Relaxed structures: ScAg8

Films of ScAg8 with (110) faces were cut to different thicknesses. Each has the bulk's composition, and bare surfaces. Indices refer to the conventional cell of the ordered crystal (I4/mmm). On the cubic axes of the simpler crystal in which Sc and Ag aren't told apart, (110) is of the type {100}. The in-plane lattice was held at the bulk's, and all atoms relaxed.

ScAg8 (I4/mmm), relaxed in BLYP (SIESTA):
{"group": "I4/mmm", "cell": {"a": 9.039, "c": 4.284}, "sites": [["Ag", "8h", 0.1664, 0.1664, 0.5], ["Ag", "8i", 0, 0.3328, 0], ["Sc", "2a", 0, 0, 0]]}

The (110) surface of ScAg8 (I4/mmm), 6.1 Å film, relaxed in r2SCAN (our DFT code):
9
Lattice="6.5294 0.0081 0 -1.3292 3.9405 0 0 0 17.0902" pbc="T T F"
Ag 0 0 6.493
Ag 3.924 1.324 6.518
Ag 1.277 2.625 6.518
Ag 1.963 0.662 8.545
Sc -0.665 1.97 8.545
Ag 3.237 3.286 8.545
Ag 0 0 10.597
Ag 3.924 1.324 10.572
Ag 1.277 2.625 10.572

The (110) surface of ScAg8 (I4/mmm), 6.1 Å film, relaxed in PBEsol (our DFT code):
9
Lattice="6.4466 0 0 -1.3172 3.9048 0 0 0 17.0902" pbc="T T F"
Ag 0 0 6.516
Ag 3.866 1.304 6.546
Ag 1.264 2.601 6.546
Ag 1.935 0.653 8.545
Sc -0.659 1.952 8.545
Ag 3.195 3.252 8.545
Ag 3.866 1.304 10.544
Ag 1.264 2.601 10.544
Ag 0 0 10.575

The (110) surface of ScAg8 (I4/mmm), 6.1 Å film, relaxed in r2SCAN+SOC (our DFT code):
9
Lattice="6.5276 0.0084 0 -1.3287 3.9389 0 0 0 17.0902" pbc="T T F"
Ag 0 0 6.496
Ag 3.922 1.323 6.519
Ag 1.277 2.624 6.519
Ag 1.962 0.662 8.545
Sc -0.664 1.969 8.545
Ag 3.236 3.285 8.545
Ag 0 0 10.595
Ag 3.922 1.323 10.571
Ag 1.277 2.624 10.571

The (110) surface of ScAg8 (I4/mmm), 6.1 Å film, relaxed in BLYP (SIESTA):
9
Lattice="6.7419 0.0137 0 -1.3692 4.0592 0 0 0 17.0902" pbc="T T F"
Ag 0 0 6.447
Ag 4.082 1.377 6.47
Ag 1.291 2.696 6.47
Ag 2.02 0.681 8.545
Sc -0.685 2.03 8.545
Ag 3.353 3.392 8.545
Ag 0 0 10.643
Ag 4.082 1.377 10.621
Ag 1.291 2.696 10.621

The (110) surface of ScAg8 (I4/mmm), 12.2 Å film, relaxed in BLYP (SIESTA):
18
Lattice="6.7419 0.0137 0 -1.3692 4.0592 0 0 0 23.1987" pbc="T T F"
Ag 0 0 6.278
Ag 4.079 1.376 6.347
Ag 1.294 2.697 6.347
Ag 2.016 0.68 8.409
Sc -0.685 2.03 8.394
Ag 3.357 3.393 8.409
Ag 0 0 10.508
Ag 4.05 1.366 10.528
Ag 1.323 2.707 10.528
Ag 2.008 0.677 12.671
Ag -0.685 2.03 12.691
Ag 3.365 3.396 12.671
Sc 0 0 14.805
Ag 4.041 1.363 14.79
Ag 1.331 2.71 14.79
Ag 1.978 0.667 16.852
Ag -0.685 2.03 16.92
Ag 3.395 3.406 16.852

The (110) surface of ScAg8 (I4/mmm), 18.3 Å film, relaxed in r2SCAN (our DFT code):
27
Lattice="6.5294 0.0081 0 -1.3292 3.9405 0 0 0 29.3071" pbc="T T F"
Ag 0 0 6.377
Ag 3.92 1.322 6.442
Ag 1.281 2.626 6.442
Sc -0.665 1.97 8.425
Ag 1.962 0.662 8.462
Ag 3.238 3.287 8.462
Ag 0 0 10.517
Ag 3.91 1.319 10.521
Ag 1.29 2.63 10.521
Ag 1.956 0.66 12.579
Ag -0.665 1.97 12.576
Ag 3.244 3.289 12.579
Sc 0 0 14.654
Ag 3.896 1.314 14.654
Ag 1.304 2.634 14.654
Ag 1.956 0.66 16.728
Ag -0.665 1.97 16.732
Ag 3.244 3.289 16.728
Ag 0 0 18.79
Ag 3.91 1.319 18.786
Ag 1.29 2.63 18.786
Ag 1.962 0.662 20.846
Ag 3.238 3.287 20.846
Sc -0.665 1.97 20.882
Ag 0 0 22.93
Ag 3.92 1.322 22.865
Ag 1.281 2.626 22.865

The (110) surface of ScAg8 (I4/mmm), 18.3 Å film, relaxed in PBEsol (our DFT code):
27
Lattice="6.4466 0 0 -1.3172 3.9048 0 0 0 29.3071" pbc="T T F"
Ag 0 0 6.485
Ag 3.863 1.303 6.547
Ag 1.266 2.602 6.547
Ag 1.934 0.653 8.543
Sc -0.659 1.952 8.504
Ag 3.195 3.252 8.543
Ag 0 0 10.573
Ag 3.858 1.301 10.576
Ag 1.271 2.603 10.576
Ag 1.932 0.652 12.606
Ag -0.659 1.952 12.606
Ag 3.197 3.253 12.606
Sc 0 0 14.654
Ag 3.847 1.298 14.654
Ag 1.282 2.607 14.654
Ag 1.932 0.652 16.701
Ag -0.659 1.952 16.701
Ag 3.197 3.253 16.701
Ag 0 0 18.734
Ag 3.858 1.301 18.731
Ag 1.271 2.603 18.731
Ag 1.934 0.653 20.764
Sc -0.659 1.952 20.803
Ag 3.195 3.252 20.764
Ag 0 0 22.822
Ag 3.863 1.303 22.76
Ag 1.266 2.602 22.76

The (110) surface of ScAg8 (I4/mmm), 18.3 Å film, relaxed in r2SCAN+SOC (our DFT code):
27
Lattice="6.5276 0.0084 0 -1.3287 3.9389 0 0 0 29.3071" pbc="T T F"
Ag 0 0 6.383
Ag 3.918 1.322 6.446
Ag 1.28 2.625 6.446
Sc -0.664 1.969 8.429
Ag 1.962 0.662 8.465
Ag 3.237 3.286 8.465
Ag 0 0 10.519
Ag 3.909 1.318 10.523
Ag 1.29 2.629 10.523
Ag 1.955 0.66 12.58
Ag -0.664 1.969 12.577
Ag 3.244 3.288 12.58
Sc 0 0 14.654
Ag 3.895 1.314 14.654
Ag 1.304 2.633 14.654
Ag 1.955 0.66 16.727
Ag -0.664 1.969 16.731
Ag 3.244 3.288 16.727
Ag 0 0 18.788
Ag 3.909 1.318 18.784
Ag 1.29 2.629 18.784
Ag 1.962 0.662 20.842
Ag 3.237 3.286 20.842
Sc -0.664 1.969 20.878
Ag 0 0 22.924
Ag 3.918 1.322 22.861
Ag 1.28 2.625 22.861

The (110) surface of ScAg8 (I4/mmm), 18.3 Å film, relaxed in BLYP (SIESTA):
27
Lattice="6.7419 0.0137 0 -1.3692 4.0592 0 0 0 29.3071" pbc="T T F"
Ag 0 0 6.135
Ag 4.076 1.375 6.198
Ag 1.296 2.698 6.198
Sc -0.685 2.03 8.241
Ag 2.016 0.68 8.26
Ag 3.356 3.393 8.26
Ag 0 0 10.367
Ag 4.046 1.365 10.376
Ag 1.327 2.708 10.376
Ag 2.01 0.678 12.52
Ag -0.685 2.03 12.522
Ag 3.362 3.395 12.52
Sc 0 0 14.654
Ag 4.038 1.362 14.654
Ag 1.335 2.711 14.654
Ag 2.01 0.678 16.788
Ag -0.685 2.03 16.785
Ag 3.362 3.395 16.788
Ag 0 0 18.94
Ag 4.046 1.365 18.931
Ag 1.327 2.708 18.931
Ag 2.016 0.68 21.047
Ag 3.356 3.393 21.047
Sc -0.685 2.03 21.066
Ag 4.076 1.375 23.109
Ag 1.296 2.698 23.109
Ag 0 0 23.172
